Relaxed structures: LuY2Ni3Sb3

Films of LuY2Ni3Sb3 with (11-20) faces were cut to different thicknesses. Each has the bulk's composition, and bare surfaces. Indices refer to the conventional cell of the ordered crystal (P3m1). On the cubic axes of the simpler crystal in which Y and Lu aren't told apart, (11-20) is of the type {110}. The in-plane lattice was held at the bulk's, and all atoms relaxed.

The (11-20) surface of LuY2Ni3Sb3 (P3m1), 4.5 Å film, relaxed in PBE (VASP):
18
Lattice="10.9651 0 0 0 7.7536 0 0 0 15.2383" pbc="T T F"
Sb 3.689 6.414 6.442
Y 1.857 1.26 6.55
Sb 7.317 1.276 6.451
Sb 0.032 3.839 6.463
Y 9.15 6.434 6.544
Lu 5.49 3.865 6.631
Ni 9.999 1.362 6.684
Ni 2.723 3.935 6.687
Ni 6.345 6.505 6.675
Ni 2.723 0.058 8.551
Ni 6.345 2.628 8.563
Ni 9.999 5.238 8.554
Lu 5.49 7.742 8.608
Y 9.15 2.557 8.694
Y 1.857 5.137 8.689
Sb 3.689 2.537 8.797
Sb 7.317 5.153 8.787
Sb 0.032 7.716 8.775

The (11-20) surface of LuY2Ni3Sb3 (P3m1), 6.7 Å film, relaxed in PBE (VASP):
27
Lattice="10.9651 0 0 0 7.7536 0 0 0 17.4765" pbc="T T F"
Sb 7.3 1.265 6.382
Sb 0.035 3.844 6.362
Sb 3.7 6.424 6.386
Y 1.854 1.263 6.478
Lu 5.495 3.863 6.543
Y 9.145 6.44 6.479
Ni 10.03 1.312 6.669
Ni 2.767 3.884 6.672
Ni 6.363 6.472 6.695
Lu 5.475 0.013 8.738
Ni 2.706 0.084 8.738
Sb 3.676 2.559 8.738
Y 9.131 2.598 8.738
Ni 6.314 2.664 8.738
Y 1.822 5.169 8.738
Sb 7.307 5.165 8.738
Ni 9.982 5.267 8.738
Sb 0.012 7.744 8.738
Ni 10.03 1.312 10.807
Ni 2.767 3.884 10.804
Ni 6.363 6.472 10.781
Lu 5.495 3.863 10.934
Y 1.854 1.263 10.999
Y 9.145 6.44 10.997
Sb 7.3 1.265 11.094
Sb 0.035 3.844 11.115
Sb 3.7 6.424 11.09

The (11-20) surface of LuY2Ni3Sb3 (P3m1), 9.0 Å film, relaxed in PBE (VASP):
36
Lattice="10.9651 0 0 0 7.7536 0 0 0 19.7148" pbc="T T F"
Sb 7.29 1.273 6.41
Sb 0.03 3.847 6.374
Sb 3.7 6.424 6.399
Y 1.863 1.266 6.501
Y 9.138 6.436 6.503
Lu 5.495 3.864 6.584
Ni 10.024 1.323 6.666
Ni 2.764 3.892 6.678
Ni 6.358 6.479 6.705
Ni 2.742 0.038 8.718
Lu 5.481 0.006 8.721
Sb 3.679 2.56 8.73
Ni 6.344 2.624 8.746
Y 9.139 2.592 8.719
Y 1.827 5.16 8.715
Sb 7.301 5.161 8.73
Ni 10.015 5.22 8.711
Sb 0.013 7.741 8.699
Y 1.827 1.283 10.999
Sb 7.301 1.284 10.985
Ni 10.015 1.343 11.004
Sb 0.013 3.864 11.015
Ni 2.742 3.914 10.997
Lu 5.481 3.883 10.994
Sb 3.679 6.437 10.984
Ni 6.344 6.501 10.968
Y 9.139 6.468 10.996
Ni 2.764 0.015 13.037
Ni 6.358 2.603 13.01
Ni 10.024 5.2 13.049
Lu 5.495 7.741 13.131
Y 9.138 2.56 13.212
Y 1.863 5.143 13.214
Sb 3.7 2.547 13.315
Sb 7.29 5.149 13.304
Sb 0.03 7.724 13.341
